Computed properties of BaCaMnO4 (Fmm2)

BaCaMnO4 was modelled from SrCaMnO4 (I4mm) by replacing Sr by Ba.

How was it computed?
VASP relaxed the cell in r2SCAN, with PBE PAW potentials (O, Ca_sv, Mn_pv, Ba_sv_GW), a 520 eV cutoff, Gaussian smearing of 0.02 eV. That geometry also served for the hybrid HSE06 (VASP). A copy was also relaxed with PBEsol (VASP).

Computing times, on virtual CPUs of a shared AMD EPYC server
Method | k-points | One run
r2SCAN (VASP) | 5×5×5 | not given
r2SCAN (GPAW) | 5×5×5 | 14 min on 8 CPUs
PBEsol (VASP) | 5×5×5 | not given
mTASK (VASP) | 5×5×5 | not given
HSE06 (VASP) | 3×3×3 | not given
PBEsol+DMFT (w2dynamics) | 12×12×12 | not given
One run is the wall time to compute the 14-atom cell from scratch, at fixed geometry with those k-points, plus any analysis of its bands, orbitals and charges, which differs between methods. DMFT's k-points and times are for primitive cells, which can have fewer atoms, and one run covers its bands and all the iterations of its loop.

To within 0.02 Å, the relaxed crystal has the higher symmetry I4mm. In a test of crystals so near a higher symmetry, about one in twenty had stopped over 1 meV per atom short of its minimum. The formation energy's elemental references include antiferromagnetic fcc Mn. Bulk BaCaMnO4 was computed with one antiparallel order, which can lower its symmetry. At its relaxed geometry under PBEsol, the parallel order ends about 100 meV per magnetic atom higher, and no other order was tried.

What does the calculation predict?
Band gap (eV): r2SCAN gives 0.86, HSE06 gives 2.01, PBEsol gives 0.47
Formation energy (eV/atom): r2SCAN gives −2.717, PBEsol gives −2.513
Volume per atom (Å³): r2SCAN gives 13.24, PBEsol gives 12.89
Harmonic-mean hole mass (m_e): PBEsol gives 1.64

In r2SCAN the gap is direct; the valence edge is mainly O p; the conduction edge is mainly Mn d. In GPAW, r2SCAN gives a band gap of 0.98 eV. Dynamical mean-field theory (PBEsol+DMFT in w2dynamics; U = 6.8 eV and J = 0.76 eV on Mn d; a static U of 8 eV on O p) describes the paramagnet at 600 K. Such results depend on U and J, and a gap is typically 0.6 eV off. The paramagnet is an insulator, whose states are 52% Mn d just below the gap and 82% just above. It has a gap of about 1.3 eV and unscreened d moments of up to 2.9 μB.

What is known of its stability?
At 0 K, the machine-learned potential PET-OMat-S finds it unstable, with imaginary vibration at the zone centre (down to 73i cm⁻¹).

Where are the atoms?
The crystal is orthorhombic, Fmm2 (No. 42), with a = 5.392 Å, b = 5.393 Å, c = 12.749 Å. Its sites are O 4a (0, 0, 0.5049), 4a (0, 0, 0.2022), 8b (1/4, 1/4, 0.3444); Ca 4a (0, 0, 0.7212); Mn 4a (0, 0, 0.3508); Ba 4a (0, 0, 0.0038). Mn has 6 O at 1.89 to 1.96 Å.